Relaxed structures: Ga4Al4N7P

One point defect at a time was put into Ga4Al4N7P: N vacancy (site 4 of 7); Ga vacancy (site 2 of 4); P interstitial. The perfect cell has 32 atoms. Its lattice was held, and the atoms relaxed.

Ga4Al4N7P (Cm), relaxed in r2SCAN+D3(BJ)-ATM:
{"group": "Cm", "cell": {"a": 21.678, "b": 3.221, "c": 5.588, "beta": 104.7}, "sites": [["Al", "2a", 0.1362, 0, 0.505], ["Al", "2a", 0.2555, 0, 0.9238], ["Al", "2a", 0.3703, 0.5, 0.2074], ["Al", "2a", 0.3724, 0, 0.7008], ["Ga", "2a", 0.1306, 0.5, 0.9353], ["Ga", "2a", 0.2512, 0.5, 0.4184], ["Ga", "2a", 0.4846, 0, 0.1521], ["Ga", "2a", 0.4984, 0.5, 0.6616], ["N", "2a", 0.0955, 0, 0.7555], ["N", "2a", 0.2252, 0, 0.5733], ["N", "2a", 0.2262, 0.5, 0.0475], ["N", "2a", 0.3445, 0.5, 0.5121], ["N", "2a", 0.3455, 0, 0.0109], ["N", "2a", 0.4593, 0.5, 0.3], ["N", "2a", 0.4635, 0, 0.7881], ["P", "2a", 0.0915, 0.5, 0.2581]]}

A neutral N vacancy (site 4 of 7) in Ga4Al4N7P (Cm), 32-atom cell, relaxed in r2SCAN:
31
Lattice="0 6.4606 0 1.4288 3.2303 -5.4144 -10.8666 -1.6151 -0.0134" pbc="T T T"
N -2.039 4.844 -5.27
N -1.959 8.077 -5.338
N -4.605 3.218 -5.145
N -4.587 6.472 -5.126
Ga 0.753 4.846 -4.796
Ga 0.907 8.075 -4.604
Al -1.697 3.211 -4.253
Al -1.708 6.48 -4.251
P -7.926 3.231 -4.126
P -7.794 6.461 -4.014
N 0.116 3.222 -3.822
N 0.109 6.469 -3.823
Ga -4.554 3.225 -3.137
Ga -4.578 6.465 -3.126
Al -7.193 1.667 -2.74
Al -7.188 4.794 -2.743
N -2.661 3.208 -2.577
N -2.672 6.482 -2.573
N -5.365 1.629 -2.303
N -5.358 4.831 -2.32
Ga -10.326 1.618 -1.91
Ga -10.33 4.844 -1.913
Al -2.315 4.846 -1.58
Al -2.431 1.613 -1.501
N -8.381 4.824 -1.354
N -8.375 1.638 -1.345
N -0.444 4.845 -1.169
Ga -7.934 -0.006 -0.381
Al -5.263 1.617 -0.389
Al -5.215 4.843 -0.412
Ga -7.916 3.238 -0.347

A neutral N vacancy (site 4 of 7) in Ga4Al4N7P (Cm), 32-atom cell, relaxed in PBEsol:
31
Lattice="0 6.4551 0 1.4306 3.2275 -5.4176 -10.8795 -1.6138 -0.0133" pbc="T T T"
N -2.038 4.84 -5.273
N -1.958 8.07 -5.342
N -4.613 3.215 -5.147
N -4.594 6.467 -5.125
Ga 0.741 4.842 -4.809
Ga 0.903 8.067 -4.607
Al -1.698 3.208 -4.254
Al -1.711 6.474 -4.252
P -7.95 3.229 -4.142
P -7.807 6.455 -4.016
N 0.12 3.22 -3.819
N 0.111 6.463 -3.821
Ga -4.556 3.221 -3.141
Ga -4.583 6.459 -3.129
Al -7.197 1.675 -2.739
Al -7.193 4.782 -2.741
N -2.664 3.205 -2.58
N -2.678 6.476 -2.576
N -5.365 1.628 -2.306
N -5.358 4.825 -2.323
Ga -10.339 1.615 -1.905
Ga -10.345 4.844 -1.908
Al -2.318 4.842 -1.581
Al -2.425 1.611 -1.503
N -8.398 4.82 -1.355
N -8.391 1.638 -1.345
N -0.442 4.841 -1.168
Ga -7.939 -0.005 -0.384
Al -5.268 1.616 -0.389
Al -5.22 4.838 -0.413
Ga -7.923 3.236 -0.347

A neutral N vacancy (site 4 of 7) in Ga4Al4N7P (Cm), 32-atom cell, relaxed in r2SCAN+D3(BJ)-ATM:
31
Lattice="0 6.443 0 1.425 3.2215 -5.4035 -10.8392 -1.6107 -0.0138" pbc="T T T"
N -2.033 4.831 -5.26
N -1.953 8.055 -5.328
N -4.593 3.209 -5.135
N -4.576 6.455 -5.115
Ga 0.749 4.833 -4.789
Ga 0.903 8.053 -4.596
Al -1.693 3.202 -4.245
Al -1.705 6.462 -4.243
P -7.908 3.222 -4.12
P -7.775 6.443 -4.006
N 0.116 3.214 -3.813
N 0.108 6.451 -3.815
Ga -4.542 3.216 -3.132
Ga -4.567 6.448 -3.12
Al -7.175 1.664 -2.735
Al -7.17 4.779 -2.737
N -2.653 3.198 -2.572
N -2.665 6.465 -2.568
N -5.352 1.625 -2.299
N -5.344 4.817 -2.315
Ga -10.301 1.61 -1.905
Ga -10.305 4.835 -1.908
Al -2.309 4.833 -1.578
Al -2.42 1.609 -1.498
N -8.362 4.811 -1.352
N -8.356 1.634 -1.342
N -0.442 4.832 -1.167
Ga -7.913 -0.006 -0.38
Al -5.25 1.613 -0.388
Al -5.201 4.83 -0.412
Ga -7.897 3.229 -0.346

A neutral Ga vacancy (site 2 of 4) in Ga4Al4N7P (Cm), 32-atom cell, spin-polarized, relaxed in r2SCAN:
31
Lattice="0 6.4606 0 1.4288 3.2303 -5.4144 -10.8666 -1.6151 -0.0134" pbc="T T T"
N -1.935 4.849 -5.33
N -1.933 8.072 -5.327
N -4.599 6.461 -5.166
Ga 0.842 4.841 -4.605
Ga 0.813 8.08 -4.616
Al -1.726 3.233 -4.268
Al -1.681 6.458 -4.275
P -7.805 3.229 -4.057
P -7.858 6.46 -4.051
N 0.117 3.234 -3.797
N 0.13 6.456 -3.79
Ga -4.533 6.464 -3.159
Al -7.151 1.611 -2.632
N -2.543 3.229 -2.582
Al -7.143 4.847 -2.634
N -2.661 6.462 -2.637
N -5.387 1.467 -2.243
N -5.379 4.992 -2.244
Ga 0.395 3.236 -1.839
Ga 0.424 6.455 -1.832
Al -2.38 1.624 -1.624
Al -2.389 4.837 -1.629
N -8.474 1.629 -1.356
N -8.464 4.832 -1.355
N -0.492 1.605 -1.141
N -0.508 4.855 -1.147
Ga -7.913 0.002 -0.405
Al -5.176 1.637 -0.406
Ga -7.922 3.228 -0.369
Al -5.176 4.824 -0.404
N -6.036 0.001 -0.02

A neutral Ga vacancy (site 2 of 4) in Ga4Al4N7P (Cm), 32-atom cell, spin-polarized, relaxed in PBEsol:
31
Lattice="0 6.4551 0 1.4306 3.2275 -5.4176 -10.8795 -1.6138 -0.0133" pbc="T T T"
N -1.932 4.845 -5.33
N -1.931 8.066 -5.327
N -4.609 6.456 -5.164
Ga 0.823 4.837 -4.616
Ga 0.802 8.073 -4.621
Al -1.737 3.23 -4.265
Al -1.689 6.453 -4.275
P -7.832 3.227 -4.072
P -7.874 6.453 -4.049
N 0.117 3.231 -3.795
N 0.131 6.451 -3.788
Ga -4.545 6.458 -3.157
Al -7.136 1.619 -2.622
N -2.553 3.227 -2.583
Al -7.125 4.832 -2.624
N -2.669 6.457 -2.638
N -5.369 1.49 -2.253
N -5.358 4.962 -2.254
Ga 0.391 3.234 -1.839
Ga 0.424 6.449 -1.831
Al -2.394 1.624 -1.628
Al -2.402 4.831 -1.631
N -8.49 1.63 -1.359
N -8.477 4.825 -1.358
N -0.494 1.603 -1.145
N -0.509 4.852 -1.147
Ga -7.91 0.002 -0.409
Al -5.182 1.635 -0.408
Ga -7.926 3.225 -0.365
Al -5.182 4.823 -0.407
N -6.044 0.002 -0.025

A neutral Ga vacancy (site 2 of 4) in Ga4Al4N7P (Cm), 32-atom cell, spin-polarized, relaxed in r2SCAN+D3(BJ)-ATM:
31
Lattice="0 6.443 0 1.425 3.2215 -5.4035 -10.8392 -1.6107 -0.0138" pbc="T T T"
N -1.929 4.836 -5.318
N -1.927 8.05 -5.315
N -4.589 6.443 -5.154
Ga 0.836 4.827 -4.597
Ga 0.809 8.058 -4.606
Al -1.725 3.224 -4.26
Al -1.677 6.44 -4.265
P -7.789 3.221 -4.053
P -7.838 6.443 -4.041
N 0.114 3.225 -3.787
N 0.13 6.439 -3.781
Ga -4.522 6.446 -3.154
Al -7.128 1.611 -2.627
N -2.546 3.22 -2.579
Al -7.121 4.83 -2.629
N -2.655 6.444 -2.631
N -5.366 1.473 -2.242
N -5.36 4.971 -2.241
Ga 0.397 3.227 -1.834
Ga 0.424 6.437 -1.828
Al -2.377 1.619 -1.621
Al -2.386 4.824 -1.625
N -8.453 1.625 -1.355
N -8.443 4.818 -1.354
N -0.492 1.602 -1.14
N -0.508 4.841 -1.145
Ga -7.891 0.002 -0.405
Al -5.163 1.634 -0.406
Ga -7.902 3.22 -0.367
Al -5.162 4.81 -0.404
N -6.018 0.001 -0.018

A neutral P interstitial in Ga4Al4N7P (Cm), 32-atom cell, spin-polarized, relaxed in r2SCAN:
33
Lattice="0 6.4606 0 1.4288 3.2303 -5.4144 -10.8666 -1.6151 -0.0134" pbc="T T T"
N -1.825 4.768 -5.36
N -1.788 8.248 -5.368
N -3.635 6.523 -5.247
N -4.596 3.276 -5.095
P -5.253 6.521 -4.824
Ga 0.769 4.91 -4.592
Ga 0.734 8.107 -4.606
Al -1.898 6.506 -4.381
Al -1.64 3.282 -4.253
P -7.938 6.497 -4.052
P -7.88 3.283 -4.018
N 0.125 3.284 -3.761
N -0.035 6.503 -3.836
Ga -4.597 3.282 -3.052
Al -7.233 1.646 -2.66
Ga -4.623 6.511 -2.744
N -2.694 3.278 -2.615
Al -7.228 4.905 -2.649
N -2.706 6.508 -2.581
N -5.45 1.713 -2.169
N -5.445 4.851 -2.168
Ga 0.366 3.218 -1.86
Ga 0.315 6.561 -1.917
Al -2.346 1.644 -1.601
Al -2.301 4.912 -1.615
N -8.623 5.003 -1.452
N -8.589 1.552 -1.427
N -0.465 4.887 -1.165
N -0.538 1.665 -1.135
Ga -8.476 3.286 -0.658
Al -5.072 1.569 -0.372
Al -5.042 5.006 -0.381
Ga -7.964 0.04 -0.339

A neutral P interstitial in Ga4Al4N7P (Cm), 32-atom cell, spin-polarized, relaxed in PBEsol:
33
Lattice="0 6.4551 0 1.4306 3.2275 -5.4176 -10.8795 -1.6138 -0.0133" pbc="T T T"
N -1.825 4.769 -5.357
N -1.784 8.236 -5.366
N -3.651 6.518 -5.223
N -4.606 3.274 -5.09
P -5.292 6.519 -4.816
Ga 0.759 4.908 -4.594
Ga 0.724 8.1 -4.613
Al -1.903 6.501 -4.376
Al -1.645 3.28 -4.25
P -7.954 6.484 -4.08
P -7.897 3.281 -4.033
N 0.128 3.281 -3.759
N -0.038 6.499 -3.833
Ga -4.601 3.279 -3.055
Al -7.225 1.635 -2.673
Al -7.221 4.906 -2.655
Ga -4.62 6.506 -2.741
N -2.699 3.276 -2.616
N -2.705 6.503 -2.577
N -5.445 1.717 -2.165
N -5.439 4.843 -2.166
Ga 0.371 3.212 -1.859
Ga 0.315 6.558 -1.917
Al -2.352 1.646 -1.599
Al -2.303 4.906 -1.615
N -8.636 5.009 -1.47
N -8.596 1.538 -1.445
N -0.459 4.882 -1.165
N -0.538 1.665 -1.131
Ga -8.483 3.283 -0.694
Al -5.086 1.571 -0.36
Al -5.051 5.002 -0.37
Ga -7.961 0.039 -0.342

A neutral P interstitial in Ga4Al4N7P (Cm), 32-atom cell, spin-polarized, relaxed in r2SCAN+D3(BJ)-ATM:
33
Lattice="0 6.443 0 1.425 3.2215 -5.4035 -10.8392 -1.6107 -0.0138" pbc="T T T"
N -1.782 8.225 -5.357
N -1.82 4.755 -5.349
N -3.629 6.505 -5.23
N -4.585 3.267 -5.082
P -5.249 6.504 -4.814
Ga 0.765 4.897 -4.583
Ga 0.73 8.084 -4.599
Al -1.893 6.488 -4.371
Al -1.637 3.273 -4.243
P -7.862 3.274 -4.012
P -7.918 6.477 -4.048
N 0.125 3.274 -3.753
N -0.036 6.485 -3.827
Ga -4.586 3.273 -3.047
Al -7.213 1.64 -2.657
Ga -4.61 6.494 -2.74
N -2.687 3.269 -2.61
Al -7.207 4.893 -2.645
N -2.697 6.49 -2.576
N -5.434 1.709 -2.163
N -5.429 4.837 -2.162
Ga 0.367 3.208 -1.856
Ga 0.314 6.544 -1.914
Al -2.341 1.64 -1.598
Al -2.295 4.898 -1.612
N -8.602 4.994 -1.453
N -8.567 1.546 -1.427
N -0.461 4.874 -1.163
N -0.537 1.661 -1.132
Ga -8.457 3.279 -0.665
Al -5.061 1.564 -0.368
Al -5.03 4.992 -0.377
Ga -7.941 0.041 -0.338
